Computed properties of HfZrRu2Bi2 (P-4m2)

HfZrRu2Bi2 was derived from HfRuSb (F-43m) by replacing 50% of the Hf by Zr in an ordered pattern, then replacing Sb by Bi.

Method
Our DFT code relaxed the cell in r2SCAN, with our DFT code's soft PAW datasets, plane waves to 500 eV, Gaussian smearing of 0.1 eV. A copy was also relaxed with the hybrid HSE06 (our DFT code), PBEsol (our DFT code) and r2SCAN+SOC (our DFT code).

Computing times, on virtual CPUs of a shared AMD EPYC server
Method | k-points | One run
r2SCAN (our DFT code) | 9×9×6 | 96 s on 1 CPU
r2SCAN (VASP) | 9×9×6 | not given
PBEsol (our DFT code) | 9×9×6 | 61 s on 1 CPU
r2SCAN+SOC (our DFT code) | 9×9×6 | 2 min on 2 CPUs
SCAN+rVV10 (VASP) | 9×9×6 | not given
HSE06 (our DFT code) | 7×7×5 | 1.9 min on 4 CPUs
One run is the wall time to compute the 6-atom cell from scratch, at fixed geometry with those k-points, plus any analysis of its bands, orbitals and charges, which differs between methods.

HSE06 tends to make a metal's bands too wide and its moments too large, so a GGA is often nearer to measurement. The density of states is a broadened average over interpolated bands, and can be 20% or more from the value at the Fermi level itself.

Structure
The crystal is tetragonal (P-4m2). Its primitive cell in POSCAR format:
HfZrRu2Bi2
1.0
3.2051 0 3.2051
3.2051 0 -3.2051
0 6.4157 0
Ru Bi Zr Hf
2 2 1 1
Direct
0 0.5 0.2523
0.5 0 0.7477
0 0 0.5
0.5 0.5 0
0 0 0
0.5 0.5 0.5

Properties
Property | Method and value
Formation energy (eV/atom) | r2SCAN gives −0.320, HSE06 gives −0.395, PBEsol gives −0.246, r2SCAN+SOC gives −0.276
Volume per atom (Å³) | r2SCAN gives 21.97, HSE06 gives 21.68, PBEsol gives 21.55, r2SCAN+SOC gives 21.94
Bulk modulus (GPa) | HSE06 gives 142, PBEsol gives 138
Density of states at E_F (states/eV per atom) | r2SCAN gives 1.22, HSE06 gives 0.99, PBEsol gives 1.27, r2SCAN+SOC gives 1.18
Shear modulus (GPa) | PBEsol gives 38
Debye temperature from elasticity (K) | PBEsol gives 219
Highest phonon at Γ (cm⁻¹) | r2SCAN gives 190, HSE06 gives 194, PBEsol gives 193

It has no band gap in r2SCAN. It has none in HSE06 either.

Stability
At 0 K, r2SCAN finds no imaginary vibration at the zone centre.